Crystal record: SnGeSc2Te5 (R3m)

SnGeSc2Te5 was built from SnGeBi2Te5 (R3m; itself made from Ge2Bi2Te5 by substitution) by replacing Bi by Sc.

Method
rev-vdW-DF2: plane-wave DFT (VASP), gave the structure

Computing times, on virtual CPUs of a shared server
Method | k-points | One run
rev-vdW-DF2 (VASP) | 8×8×8 | 3 min on 12 CPUs
rSCAN (VASP) | 8×8×8 | 8.2 min on 8 CPUs
One run is the wall time to compute the 9-atom cell from scratch, at fixed geometry with those k-points, plus any analysis of its bands, orbitals and charges, which differs between methods.

The density of states is a broadened average over interpolated bands, and can be 20% or more from the value at the Fermi level itself.

Properties
Method | Formation energy (eV/atom) | Volume per atom (Å³) | Density of states at E_F (states/eV per atom)
rev-vdW-DF2 | −0.731 | 30.00 | 0.22

It has no band gap in rev-vdW-DF2, and the states at the Fermi level are mainly Sc d and Te p.

Structure
The crystal is trigonal, R3m (No. 160, hexagonal axes), with a = 4.129 Å, c = 54.849 Å. Its sites are Ge 3a (0, 0, 0.0873); Sn 3a (0, 0, 0.4942); Te 3a (0, 0, 0.6056), 3a (0, 0, 0.7957), 3a (0, 0, 0.2097), 3a (0, 0, 0.0013), 3a (0, 0, 0.3939); Sc 3a (0, 0, 0.9058), 3a (0, 0, 0.3065).